Relaxed structures: Zr6FeTe2

In Zr6FeTe2, one Te atom in 6 was replaced by Se or Br. All runs used one cell of 27 atoms, in which the atoms and the lattice relaxed.

Zr6FeTe2 (P31m), relaxed in r2SCAN (VASP):
{"group": "P31m", "cell": {"a": 7.809, "c": 3.604}, "sites": [["Fe", "1a", 0, 0, 0.9996], ["Te", "2b", "1/3", "2/3", 0.5], ["Zr", "3c", 0, 0.4044, 0], ["Zr", "3c", 0, 0.7613, 0.5002]]}

Zr6FeTe2 (P31m), relaxed in PBEsol (VASP):
{"group": "P31m", "cell": {"a": 7.737, "c": 3.554}, "sites": [["Fe", "1a", 0, 0, 0.9995], ["Te", "2b", "1/3", "2/3", 0.5001], ["Zr", "3c", 0, 0.4038, 0], ["Zr", "3c", 0, 0.7601, 0.5001]]}

Se substituting for Te in Zr6FeTe2 (P31m), 1 in 6, relaxed in r2SCAN (VASP):
{"group": "R3", "cell": {"a": 13.454, "c": 10.775}, "sites": [["Fe", "9b", 0.0005, 0.3336, 0.9999], ["Se", "3a", 0, 0, 0.1666], ["Te", "3a", 0, 0, 0.4995], ["Te", "3a", 0, 0, 0.8338], ["Te", "9b", 0.0007, 0.666, 0.1666], ["Zr", "9b", 0.0787, 0.2533, 0.4997], ["Zr", "9b", 0.0792, 0.2511, 0.1658], ["Zr", "9b", 0.0793, 0.4928, 0.5013], ["Zr", "9b", 0.1939, 0.1324, 0.3289], ["Zr", "9b", 0.1939, 0.1321, 0.0043], ["Zr", "9b", 0.1985, 0.1348, 0.6667]]}

Se substituting for Te in Zr6FeTe2 (P31m), 1 in 6, relaxed in PBEsol (VASP):
{"group": "R3", "cell": {"a": 13.329, "c": 10.628}, "sites": [["Fe", "9b", 0.0007, 0.3338, 0.9999], ["Se", "3a", 0, 0, 0.1667], ["Te", "3a", 0, 0, 0.4999], ["Te", "3a", 0, 0, 0.8333], ["Te", "9b", 0.0006, 0.6679, 0.5], ["Zr", "9b", 0.0791, 0.253, 0.5001], ["Zr", "9b", 0.0793, 0.2504, 0.1657], ["Zr", "9b", 0.0796, 0.4934, 0.501], ["Zr", "9b", 0.1936, 0.1316, 0.0042], ["Zr", "9b", 0.1937, 0.132, 0.3291], ["Zr", "9b", 0.1987, 0.731, 0.3334]]}

Br substituting for Te in Zr6FeTe2 (P31m), 1 in 6, relaxed in r2SCAN (VASP):
{"group": "R3", "cell": {"a": 13.492, "c": 10.767}, "sites": [["Br", "3a", 0, 0, 0.1667], ["Fe", "9b", 0.0013, 0.3344, 0], ["Te", "3a", 0, 0, 0.4985], ["Te", "3a", 0, 0, 0.8349], ["Te", "9b", 0.0005, 0.6676, 0.5], ["Zr", "9b", 0.0791, 0.2534, 0.5002], ["Zr", "9b", 0.0792, 0.4926, 0.5003], ["Zr", "9b", 0.08, 0.2533, 0.1661], ["Zr", "9b", 0.1979, 0.1351, 0.0009], ["Zr", "9b", 0.1979, 0.1353, 0.3323], ["Zr", "9b", 0.1984, 0.7302, 0.3335]]}

Br substituting for Te in Zr6FeTe2 (P31m), 1 in 6, relaxed in PBEsol (VASP):
{"group": "R3", "cell": {"a": 13.365, "c": 10.615}, "sites": [["Br", "3a", 0, 0, 0.8335], ["Fe", "9b", 0.0012, 0.3341, 0.6666], ["Te", "3a", 0, 0, 0.1654], ["Te", "3a", 0, 0, 0.5013], ["Te", "9b", 0.0005, 0.666, 0.8334], ["Zr", "9b", 0.0794, 0.253, 0.1669], ["Zr", "9b", 0.0797, 0.4934, 0.1671], ["Zr", "9b", 0.0803, 0.2526, 0.8326], ["Zr", "9b", 0.1975, 0.1343, 0.6682], ["Zr", "9b", 0.1978, 0.1347, 0.9983], ["Zr", "9b", 0.1987, 0.1345, 0.3334]]}
